Relaxed structures: ScRhAu2

In ScRhAu2, one Sc atom in 8 was replaced by Mg, Nb or Lu. All runs used one cell of 32 atoms, in which the atoms and the lattice relaxed.

ScRhAu2 (P4/mmm), relaxed in HISS:
{"group": "P4/mmm", "cell": {"a": 3.927, "c": 4.262}, "sites": [["Au", "2e", 0, 0.5, 0.5], ["Rh", "1c", 0.5, 0.5, 0], ["Sc", "1a", 0, 0, 0]]}

Mg substituting for Sc in ScRhAu2 (P4/mmm), 1 in 8, relaxed in r2SCAN:
{"group": "I4/mmm", "cell": {"a": 11.137, "c": 8.491}, "sites": [["Au", "16k", 0.1252, 0.3748, 0.25], ["Au", "16m", 0.1247, 0.1247, 0.2475], ["Mg", "2a", 0, 0, 0], ["Rh", "8i", 0, 0.2527, 0], ["Rh", "8j", 0, 0.2489, 0.5], ["Sc", "2b", 0, 0, 0.5], ["Sc", "4c", 0, 0.5, 0], ["Sc", "8h", 0.2487, 0.2487, 0.5]]}

Mg substituting for Sc in ScRhAu2 (P4/mmm), 1 in 8, relaxed in PBEsol:
{"group": "I4/mmm", "cell": {"a": 11.07, "c": 8.404}, "sites": [["Au", "16k", 0.1252, 0.3748, 0.25], ["Au", "16m", 0.1248, 0.1248, 0.2481], ["Mg", "2a", 0, 0, 0], ["Rh", "8i", 0, 0.2526, 0], ["Rh", "8j", 0, 0.2492, 0.5], ["Sc", "2b", 0, 0, 0.5], ["Sc", "4c", 0, 0.5, 0], ["Sc", "8h", 0.249, 0.249, 0.5]]}

Mg substituting for Sc in ScRhAu2 (P4/mmm), 1 in 8, relaxed in HSE06:
{"group": "I4/mmm", "cell": {"a": 11.097, "c": 8.542}, "sites": [["Au", "16k", 0.1252, 0.3748, 0.25], ["Au", "16m", 0.1247, 0.1247, 0.2475], ["Mg", "2a", 0, 0, 0], ["Rh", "8i", 0, 0.2532, 0], ["Rh", "8j", 0, 0.2489, 0.5], ["Sc", "2b", 0, 0, 0.5], ["Sc", "4c", 0, 0.5, 0], ["Sc", "8h", 0.2488, 0.2488, 0.5]]}

Nb substituting for Sc in ScRhAu2 (P4/mmm), 1 in 8, relaxed in r2SCAN:
{"group": "I4/mmm", "cell": {"a": 11.277, "c": 8.345}, "sites": [["Au", "16k", 0.125, 0.375, 0.25], ["Au", "16m", 0.1245, 0.1245, 0.2515], ["Nb", "2a", 0, 0, 0], ["Rh", "8i", 0, 0.242, 0], ["Rh", "8j", 0, 0.2509, 0.5], ["Sc", "2b", 0, 0, 0.5], ["Sc", "4c", 0, 0.5, 0], ["Sc", "8h", 0.2499, 0.2499, 0]]}

Nb substituting for Sc in ScRhAu2 (P4/mmm), 1 in 8, relaxed in PBEsol:
{"group": "I4/mmm", "cell": {"a": 11.191, "c": 8.278}, "sites": [["Au", "16k", 0.1251, 0.3749, 0.25], ["Au", "16m", 0.1245, 0.1245, 0.2506], ["Nb", "2a", 0, 0, 0], ["Rh", "8i", 0, 0.2435, 0], ["Rh", "8j", 0, 0.2505, 0.5], ["Sc", "2b", 0, 0, 0.5], ["Sc", "4c", 0, 0.5, 0], ["Sc", "8h", 0.2498, 0.2498, 0.5]]}

Nb substituting for Sc in ScRhAu2 (P4/mmm), 1 in 8, relaxed in HSE06:
{"group": "I4/mmm", "cell": {"a": 11.232, "c": 8.394}, "sites": [["Au", "16k", 0.1251, 0.3749, 0.25], ["Au", "16m", 0.1244, 0.1244, 0.2518], ["Nb", "2a", 0, 0, 0], ["Rh", "8i", 0, 0.2406, 0], ["Rh", "8j", 0, 0.2513, 0.5], ["Sc", "2b", 0, 0, 0.5], ["Sc", "4c", 0, 0.5, 0], ["Sc", "8h", 0.2499, 0.2499, 0]]}

Lu substituting for Sc in ScRhAu2 (P4/mmm), 1 in 8, relaxed in r2SCAN:
{"group": "I4/mmm", "cell": {"a": 11.215, "c": 8.476}, "sites": [["Au", "16k", 0.1248, 0.3752, 0.25], ["Au", "16m", 0.1258, 0.1258, 0.2526], ["Lu", "2a", 0, 0, 0], ["Rh", "8i", 0, 0.2533, 0], ["Rh", "8j", 0, 0.2504, 0.5], ["Sc", "2b", 0, 0, 0.5], ["Sc", "4c", 0, 0.5, 0], ["Sc", "8h", 0.2492, 0.2492, 0]]}

Lu substituting for Sc in ScRhAu2 (P4/mmm), 1 in 8, relaxed in PBEsol:
{"group": "I4/mmm", "cell": {"a": 11.139, "c": 8.397}, "sites": [["Au", "16k", 0.1248, 0.3752, 0.25], ["Au", "16m", 0.1258, 0.1258, 0.2526], ["Lu", "2a", 0, 0, 0], ["Rh", "8i", 0, 0.2531, 0], ["Rh", "8j", 0, 0.2504, 0.5], ["Sc", "2b", 0, 0, 0.5], ["Sc", "4c", 0, 0.5, 0], ["Sc", "8h", 0.2492, 0.2492, 0]]}

Lu substituting for Sc in ScRhAu2 (P4/mmm), 1 in 8, relaxed in HSE06:
{"group": "I4/mmm", "cell": {"a": 11.173, "c": 8.533}, "sites": [["Au", "16k", 0.1248, 0.3752, 0.25], ["Au", "16m", 0.1258, 0.1258, 0.2528], ["Lu", "2a", 0, 0, 0], ["Rh", "8i", 0, 0.2536, 0], ["Rh", "8j", 0, 0.2504, 0.5], ["Sc", "2b", 0, 0, 0.5], ["Sc", "4c", 0, 0.5, 0], ["Sc", "8h", 0.2491, 0.2491, 0]]}

Lu substituting for Sc in ScRhAu2 (P4/mmm), 1 in 8, relaxed in HISS:
{"group": "I4/mmm", "cell": {"a": 11.135, "c": 8.548}, "sites": [["Au", "16k", 0.1248, 0.3752, 0.25], ["Au", "16m", 0.1258, 0.1258, 0.2527], ["Lu", "2a", 0, 0, 0], ["Rh", "8i", 0, 0.2535, 0], ["Rh", "8j", 0, 0.2504, 0.5], ["Sc", "2b", 0, 0, 0.5], ["Sc", "4c", 0, 0.5, 0], ["Sc", "8h", 0.2492, 0.2492, 0]]}
